Relaxed structures: Sc5BiTe4

In Sc5BiTe4, one Te atom in 12 (site 1 of 2) was replaced by P, S or Se. All runs used one cell of 30 atoms, in which the atoms and the lattice relaxed.

Sc5BiTe4 (C2/m), relaxed in r2SCAN:
{"group": "C2/m", "cell": {"a": 7.232, "b": 20.899, "c": 4.181, "beta": 125.19}, "sites": [["Bi", "2a", 0, 0, 0], ["Sc", "2d", 0, 0.5, 0.5], ["Sc", "4h", 0, 0.1007, 0.5], ["Sc", "4h", 0, 0.2997, 0.5], ["Te", "4g", 0, 0.2005, 0], ["Te", "4g", 0, 0.3996, 0]]}

Sc5BiTe4 (C2/m), relaxed in PBEsol:
{"group": "C2/m", "cell": {"a": 7.132, "b": 20.603, "c": 4.125, "beta": 125.17}, "sites": [["Bi", "2a", 0, 0, 0], ["Sc", "2d", 0, 0.5, 0.5], ["Sc", "4h", 0, 0.1019, 0.5], ["Sc", "4h", 0, 0.3003, 0.5], ["Te", "4g", 0, 0.2011, 0], ["Te", "4g", 0, 0.4, 0]]}

Sc5BiTe4 (C2/m), relaxed in HSE06:
{"group": "C2/m", "cell": {"a": 7.189, "b": 20.76, "c": 4.165, "beta": 125.14}, "sites": [["Bi", "2a", 0, 0, 0], ["Sc", "2d", 0, 0.5, 0.5], ["Sc", "4h", 0, 0.1013, 0.5], ["Sc", "4h", 0, 0.2998, 0.5], ["Te", "4g", 0, 0.2006, 0], ["Te", "4g", 0, 0.3997, 0]]}

Sc5BiTe4 (C2/m), relaxed in HSEsol:
{"group": "C2/m", "cell": {"a": 7.116, "b": 20.564, "c": 4.123, "beta": 125.11}, "sites": [["Bi", "2a", 0, 0, 0], ["Sc", "2d", 0, 0.5, 0.5], ["Sc", "4h", 0, 0.1016, 0.5], ["Sc", "4h", 0, 0.2999, 0.5], ["Te", "4g", 0, 0.2007, 0], ["Te", "4g", 0, 0.3997, 0]]}

P substituting for Te (site 1 of 2) in Sc5BiTe4 (C2/m), 1 in 12, relaxed in r2SCAN:
30
Lattice="4.1616 5.8923 0 8.3119 -5.8842 0 -2.0808 -2.9461 -10.4007" pbc="T T T"
Sc 6.285 -5.882 -10.394
Sc 6.185 0 -10.394
Bi 2.17 -2.94 -10.313
Bi 10.3 -2.941 -10.313
Sc -0.002 -2.945 -8.366
Te 4.154 -5.887 -8.303
Te 0.02 -0.005 -8.317
Te 4.138 0.008 -8.317
Sc 8.054 -2.953 -8.044
Sc 4.416 -2.929 -8.044
P 6.235 -2.941 -6.262
Sc 2.079 0.001 -6.258
Sc 6.264 -5.464 -6.248
Te 2.061 -3.019 -6.217
Te 10.408 -2.862 -6.217
Sc 6.206 -0.417 -6.248
Sc 8.019 -2.964 -4.459
Sc 4.451 -2.918 -4.459
Te 0.029 0.001 -4.163
Te 4.129 0.002 -4.163
Te 8.316 0.005 -4.197
Sc 4.16 2.947 -4.083
Te 10.31 -2.946 -2.159
Te 6.321 2.957 -2.159
Te 6.235 -2.941 -2.086
Sc 6.203 0.007 -2.083
Sc 10.428 0.003 -2.083
Sc 2.079 0.001 -1.969
Sc 4.16 2.947 -0.08
Bi 8.316 0.005 -0.01

P substituting for Te (site 1 of 2) in Sc5BiTe4 (C2/m), 1 in 12, relaxed in PBEsol:
30
Lattice="4.1105 5.8112 0 8.1897 -5.7891 0 -2.0552 -2.9056 -10.253" pbc="T T T"
Sc 6.184 -5.788 -10.229
Bi 2.162 -2.894 -10.158
Bi 10.128 -2.888 -10.158
Sc 6.106 0.007 -10.229
Te 4.09 -5.796 -8.172
Sc -0.005 -2.902 -8.234
Te 0.041 -0.002 -8.217
Te 4.059 0.009 -8.217
Sc 4.338 -2.878 -7.925
Sc 7.952 -2.904 -7.925
Sc 6.191 -5.413 -6.161
P 6.145 -2.891 -6.153
Sc 6.099 -0.369 -6.161
Sc 2.05 0.004 -6.168
Te 2.029 -2.999 -6.123
Te 10.261 -2.783 -6.123
Sc 4.365 -2.864 -4.36
Sc 7.924 -2.917 -4.36
Te 8.2 0.015 -4.161
Te 0.045 -0.003 -4.101
Te 4.055 0.011 -4.101
Sc 4.105 2.909 -4.013
Te 10.129 -2.889 -2.143
Sc 6.122 0.005 -2.097
Sc 10.278 0.024 -2.097
Te 6.271 2.918 -2.143
Te 6.145 -2.891 -2.04
Sc 2.05 0.004 -1.932
Sc 4.105 2.909 -0.13
Bi 8.2 0.015 -0.014

P substituting for Te (site 1 of 2) in Sc5BiTe4 (C2/m), 1 in 12, relaxed in HSE06:
30
Lattice="4.1431 5.8624 0 8.2823 -5.8595 0 -2.0716 -2.9312 -10.3565" pbc="T T T"
Sc 6.283 -5.855 -10.351
Sc 6.141 -0.003 -10.351
Bi 2.181 -2.928 -10.255
Bi 10.243 -2.93 -10.255
Te 4.14 -5.86 -8.277
Sc -0.001 -2.931 -8.337
Te 0.027 -0.006 -8.286
Te 4.115 0.007 -8.286
Sc 4.418 -2.922 -7.983
Sc 8.006 -2.937 -7.983
Sc 2.071 0 -6.252
Sc 6.242 -5.418 -6.225
Te 2.039 -3.011 -6.184
P 6.212 -2.929 -6.235
Te 10.385 -2.847 -6.184
Sc 6.182 -0.44 -6.225
Sc 4.455 -2.909 -4.459
Sc 7.969 -2.95 -4.459
Te 8.284 0.002 -4.179
Te 0.043 0.001 -4.144
Te 4.099 0 -4.144
Sc 4.142 2.932 -4.023
Te 10.247 -2.938 -2.168
Te 6.32 2.942 -2.168
Te 6.212 -2.929 -2.068
Sc 6.174 0.012 -2.081
Sc 10.393 -0.008 -2.081
Sc 2.071 0 -1.935
Sc 4.142 2.932 -0.113
Bi 8.284 0.002 -0.015

S substituting for Te (site 1 of 2) in Sc5BiTe4 (C2/m), 1 in 12, relaxed in r2SCAN:
30
Lattice="4.1473 5.876 0 8.3097 -5.8867 0 -2.0737 -2.938 -10.3944" pbc="T T T"
Bi 6.231 -2.945 -10.393
Bi 10.282 -2.955 -10.289
Bi 2.18 -2.935 -10.289
Sc 0.003 -2.94 -8.366
Te 4.157 -5.883 -8.292
Te 0.017 0.002 -8.305
Te 4.135 -0.005 -8.305
Sc 8.029 -2.959 -8.017
Sc 4.434 -2.931 -8.017
S 6.231 -2.945 -6.277
Sc 2.076 -0.002 -6.255
Sc 6.263 -5.425 -6.244
Te 2.068 -3.023 -6.208
Te 10.394 -2.867 -6.208
Sc 6.199 -0.465 -6.244
Sc 7.975 -2.968 -4.494
Sc 4.487 -2.923 -4.494
Te 0.024 0.011 -4.163
Te 4.128 -0.015 -4.163
Te 8.305 -0.007 -4.2
Sc 4.15 2.936 -4.058
Te 10.292 -2.962 -2.169
Te 6.318 2.948 -2.169
Te 6.231 -2.945 -2.097
Sc 6.183 0.01 -2.07
Sc 10.426 -0.025 -2.07
Sc 2.076 -0.002 -1.952
Sc 4.15 2.936 -0.1
Sc 8.377 -2.95 -0.004
Sc 8.233 2.936 -0.004

S substituting for Te (site 1 of 2) in Sc5BiTe4 (C2/m), 1 in 12, relaxed in PBEsol:
30
Lattice="4.0931 5.7929 0 8.1897 -5.7953 0 -2.0465 -2.8964 -10.2479" pbc="T T T"
Sc 6.202 -5.797 -10.234
Sc 6.082 0.001 -10.234
Bi 2.18 -2.889 -10.133
Bi 10.104 -2.907 -10.133
Te 4.095 -5.795 -8.165
Sc 0.001 -2.897 -8.241
Te 0.041 0.006 -8.211
Te 4.053 -0.007 -8.211
Sc 4.364 -2.884 -7.889
Sc 7.92 -2.912 -7.889
Sc 6.193 -5.372 -6.158
S 6.142 -2.898 -6.158
Sc 6.09 -0.424 -6.158
Sc 2.047 0 -6.165
Te 2.031 -3.009 -6.117
Te 10.252 -2.787 -6.117
Sc 4.398 -2.872 -4.396
Sc 7.885 -2.924 -4.396
Te 8.188 -0.002 -4.163
Te 0.044 0.006 -4.1
Te 4.051 -0.007 -4.1
Sc 4.094 2.896 -3.987
Te 10.103 -2.911 -2.162
Te 6.274 2.908 -2.162
Te 6.142 -2.898 -2.05
Sc 6.103 0.005 -2.085
Sc 10.274 -0.008 -2.085
Sc 2.047 0 -1.906
Sc 4.094 2.896 -0.16
Bi 8.188 -0.002 -0.002

S substituting for Te (site 1 of 2) in Sc5BiTe4 (C2/m), 1 in 12, relaxed in HSE06:
30
Lattice="4.1284 5.8459 0 8.2768 -5.86 0 -2.0642 -2.9229 -10.3541" pbc="T T T"
Bi 2.19 -2.92 -10.229
Bi 10.221 -2.945 -10.229
Te 4.142 -5.855 -8.276
Sc 0.003 -2.925 -8.338
Te 0.025 0.003 -8.275
Te 4.11 -0.008 -8.275
Sc 4.435 -2.926 -7.957
Sc 7.977 -2.939 -7.957
S 6.206 -2.932 -6.252
Sc 6.234 -5.378 -6.225
Te 2.045 -3.014 -6.176
Te 10.366 -2.85 -6.176
Sc 6.178 -0.487 -6.225
Sc 2.068 -0.002 -6.247
Sc 4.491 -2.915 -4.496
Sc 7.921 -2.95 -4.496
Te 8.27 -0.009 -4.179
Te 0.033 0.014 -4.147
Te 4.102 -0.018 -4.147
Sc 4.132 2.921 -3.993
Te 10.22 -2.957 -2.188
Te 6.32 2.938 -2.188
Te 6.206 -2.932 -2.078
Sc 6.146 0.024 -2.06
Sc 10.394 -0.042 -2.06
Sc 2.068 -0.002 -1.916
Sc 4.132 2.921 -0.149
Sc 8.376 -2.941 -0.012
Bi 8.27 -0.009 0
Sc 8.164 2.922 -0.012

Se substituting for Te (site 1 of 2) in Sc5BiTe4 (C2/m), 1 in 12, relaxed in r2SCAN:
30
Lattice="4.1542 5.8864 0 8.3252 -5.8982 0 -2.0771 -2.9432 -10.4129" pbc="T T T"
Sc 6.295 -5.892 -10.407
Sc 6.19 -0.01 -10.407
Bi 10.327 -2.957 -10.344
Bi 2.158 -2.945 -10.344
Sc 0.003 -2.945 -8.373
Te 4.165 -5.894 -8.299
Te 0.022 -0.008 -8.328
Te 4.138 0.004 -8.328
Sc 8.141 -2.981 -8.138
Sc 4.344 -2.921 -8.138
Se 6.242 -2.951 -6.277
Sc 2.08 -0.002 -6.262
Sc 6.3 -5.584 -6.247
Te 2.074 -3.025 -6.222
Te 10.41 -2.877 -6.222
Sc 6.185 -0.318 -6.247
Sc 8.089 -2.997 -4.379
Sc 4.396 -2.906 -4.379
Te 0.031 -0.006 -4.165
Te 4.129 0.002 -4.165
Te 8.32 -0.008 -4.208
Sc 4.157 2.941 -4.086
Te 10.325 -2.959 -2.152
Te 6.314 2.943 -2.152
Te 6.242 -2.951 -2.082
Sc 6.204 -0.009 -2.091
Sc 10.435 -0.007 -2.091
Sc 2.08 -0.002 -1.995
Sc 4.157 2.941 -0.064
Bi 8.32 -0.008 -0.009

Se substituting for Te (site 1 of 2) in Sc5BiTe4 (C2/m), 1 in 12, relaxed in PBEsol:
30
Lattice="4.1045 5.8079 0 8.2088 -5.8077 0 -2.0523 -2.9039 -10.2653" pbc="T T T"
Sc 6.196 -5.803 -10.24
Bi 2.147 -2.901 -10.191
Bi 10.166 -2.907 -10.191
Sc 6.118 -0.004 -10.24
Te 4.104 -5.808 -8.172
Sc 0 -2.904 -8.237
Te 0.044 -0.006 -8.23
Te 4.061 0.006 -8.23
Sc 4.281 -2.876 -8.005
Sc 8.033 -2.932 -8.005
Sc 6.226 -5.524 -6.167
Se 6.157 -2.904 -6.165
Sc 6.087 -0.283 -6.167
Sc 2.052 0 -6.171
Te 2.04 -2.997 -6.127
Te 10.273 -2.811 -6.127
Sc 4.317 -2.858 -4.292
Sc 7.997 -2.949 -4.292
Te 8.209 0 -4.171
Te 0.044 -0.011 -4.107
Te 4.06 0.011 -4.107
Sc 4.104 2.904 -4.015
Te 10.155 -2.905 -2.13
Sc 6.127 -0.01 -2.104
Sc 10.291 0.01 -2.104
Te 6.263 2.905 -2.13
Te 6.157 -2.904 -2.037
Sc 2.052 0 -1.961
Sc 4.104 2.904 -0.118
Bi 8.209 0 -0.014

Se substituting for Te (site 1 of 2) in Sc5BiTe4 (C2/m), 1 in 12, relaxed in HSE06:
30
Lattice="4.1359 5.8578 0 8.2958 -5.8748 0 -2.0679 -2.9289 -10.3681" pbc="T T T"
Bi 2.17 -2.933 -10.279
Bi 10.269 -2.947 -10.279
Te 4.152 -5.869 -8.277
Sc 0.004 -2.932 -8.347
Te 0.03 -0.008 -8.295
Te 4.114 0.002 -8.295
Sc 8.089 -2.964 -8.065
Sc 4.351 -2.916 -8.065
Se 6.22 -2.94 -6.262
Sc 2.072 -0.003 -6.257
Sc 6.276 -5.519 -6.225
Te 2.05 -3.019 -6.185
Te 10.39 -2.861 -6.185
Sc 6.164 -0.361 -6.225
Sc 8.02 -2.98 -4.397
Sc 4.419 -2.901 -4.397
Te 8.288 -0.011 -4.188
Te 0.043 -0.003 -4.148
Te 4.101 -0.003 -4.148
Sc 4.14 2.926 -4.009
Te 10.258 -2.955 -2.165
Te 6.317 2.933 -2.165
Te 6.22 -2.94 -2.061
Sc 6.17 0.003 -2.082
Sc 10.406 -0.026 -2.082
Sc 2.072 -0.003 -1.955
Sc 4.14 2.926 -0.108
Sc 8.376 -2.938 0
Bi 8.288 -0.011 -0.011
Sc 8.2 2.916 0

Se substituting for Te (site 1 of 2) in Sc5BiTe4 (C2/m), 1 in 12, relaxed in HSEsol:
30
Lattice="4.0963 5.8003 0 8.2123 -5.8142 0 -2.0482 -2.9002 -10.2627" pbc="T T T"
Sc 6.233 -5.806 -10.255
Sc 6.082 -0.013 -10.255
Bi 2.15 -2.904 -10.178
Bi 10.165 -2.915 -10.178
Sc 0.003 -2.902 -8.256
Te 4.109 -5.81 -8.186
Te 0.034 -0.007 -8.216
Te 4.069 0.002 -8.216
Sc 4.303 -2.884 -7.986
Sc 8.012 -2.935 -7.986
Sc 6.22 -5.477 -6.163
Se 6.158 -2.909 -6.189
Sc 6.095 -0.342 -6.163
Sc 2.051 -0.002 -6.187
Te 2.032 -2.995 -6.122
Te 10.284 -2.824 -6.122
Sc 7.952 -2.952 -4.337
Sc 4.363 -2.867 -4.337
Te 8.206 -0.009 -4.153
Te 0.044 -0.005 -4.106
Te 4.059 0.001 -4.106
Sc 4.1 2.898 -3.976
Te 10.152 -2.921 -2.141
Sc 6.113 -0.002 -2.073
Sc 10.299 -0.017 -2.073
Te 6.259 2.902 -2.141
Te 6.158 -2.909 -2.037
Sc 2.051 -0.002 -1.945
Sc 4.1 2.898 -0.106
Bi 8.206 -0.009 -0.012
